Orthorhombic HfWSiGeO8 from first principles

This crystal was modelled from SnGeO4 (Cmmm; itself made from SnO2 by substitution) by replacing 50% of the Ge by Si in an ordered pattern, then replacing 50% of the Sn by Hf in an ordered pattern, then replacing Sn by W.

The geometry is from PBEsol (VASP, 520 eV cutoff) under symmetry constraints. Values from the machine-learned potential SevenNet-0 follow a separate relaxation.

Computing times, on virtual CPUs of a shared server
Method | k-points | One run
PBEsol (VASP) | 7×7×7 | 3.8 min on 1 CPU
r2SCAN (VASP) | 7×7×7 | 4.5 min on 2 CPUs
SevenNet-0 | n/a | under 1 s on 1 CPU
One run is the wall time to compute the 12-atom cell from scratch, at fixed geometry with those k-points, plus any analysis of its bands, orbitals and charges, which differs between methods.

The density of states is a broadened average over interpolated bands, and can be 20% or more from the value at the Fermi level itself. The orbitals' densities at the program's own Fermi level add up to more than the PBEsol density of states. Two such values in three are over 10% too low, and some by half.

data_HfWSiGeO8
_symmetry_space_group_name_H-M 'Imm2'
_symmetry_Int_Tables_number 44
_cell_length_a 6.456
_cell_length_b 6.546
_cell_length_c 5.787
_cell_angle_alpha 90
_cell_angle_beta 90
_cell_angle_gamma 90
loop_
_atom_site_label
_atom_site_fract_x
_atom_site_fract_y
_atom_site_fract_z
O1 0.1845 0 0.2335
O2 0.1924 0 0.7642
O3 0 0.2837 0.4952
O4 0 0.2738 0.0057
Si1 0 0 0.0073
Ge1 0 0 0.4903
Hf1 0.5 0 0.2561
W1 0 0.5 0.249

Property | Method and value
Formation energy (eV/atom) | PBEsol gives −2.442
Volume per atom (Å³) | PBEsol gives 10.19, SevenNet-0 gives 10.61
Bulk modulus (GPa) | SevenNet-0 gives 230
Density of states within 0.4 eV of E_F (states/eV per atom) | PBEsol gives 0.23

It has no band gap in PBEsol, and the states at the Fermi level are mainly W d.

At 0 K, SevenNet-0 finds no imaginary vibration at the zone centre.